Monoclinic Ba2Sr2Au4As3P from first principles

This crystal was built from SrAuP (I-4m2) by making a 1 + 1 superlattice of Sr and Ba (001) planes (on the ordered crystal's own axes), then replacing 75% of the P by As in an ordered pattern.

We optimised the atoms and lattice with plane-wave r2SCAN, keeping the symmetry. For comparison we relaxed it with the hybrid HSE06, PBEsol and the machine-learned potential PET-MAD-S 1.6.

Computing times, on virtual CPUs of a shared Intel Xeon server
Method | k-points | One run
r2SCAN | 5×5×5 | 6.6 min on 2 CPUs
PBEsol | 5×5×5 | 3.5 min on 2 CPUs
r2SCAN (second run) | 5×5×5 | 6.6 min on 1 CPU
HSE06 | 5×5×5 | 4.9 min on 8 CPUs
PET-MAD-S 1.6 | n/a | under 1 s on 1 CPU
One run is the wall time to compute the 12-atom cell from scratch, at fixed geometry with those k-points, plus any analysis of its bands, orbitals and charges, which differs between methods.

The formation energy's elemental references include orthorhombic P. HSE06 tends to make a metal's bands too wide and its moments too large, so a GGA is often nearer to measurement. The density of states is a broadened average over interpolated bands, and can be 20% or more from the value at the Fermi level itself.

Method | Formation energy (eV/atom) | Volume per atom (Å³) | Bulk modulus (GPa) | Density of states within 0.4 eV of E_F (states/eV per atom)
r2SCAN | −0.960 | 26.02 | n/a | 0.19
HSE06 | −0.892 | 26.03 | n/a | 0.12
PBEsol | −0.839 | 25.16 | n/a | 0.26
PET-MAD-S 1.6 | −0.967 | 25.94 | 60 | n/a

It has no band gap in r2SCAN. It has none in HSE06 either.

At 0 K, PET-MAD-S 1.6 finds no imaginary vibration in a supercell of 48 atoms.

The crystal is monoclinic (C2). Its primitive cell in extended XYZ format, in Å:
12
Lattice="-4.453 4.4917 0 -4.4538 -4.4924 0 -2.2265 2.2459 7.8043" pbc="T T T"
As -2.227 0 2.646
As -6.68 -0.001 2.718
As -6.68 4.492 5.194
P -6.68 -0.001 5.163
Ba -4.452 4.478 0.002
Ba -4.455 0.014 0.002
Sr -4.453 2.246 3.908
Sr -8.907 2.245 3.904
Au -8.809 0.003 6.404
Au -4.552 -0.004 6.404
Au -6.68 2.233 1.337
Au -6.68 -2.234 1.337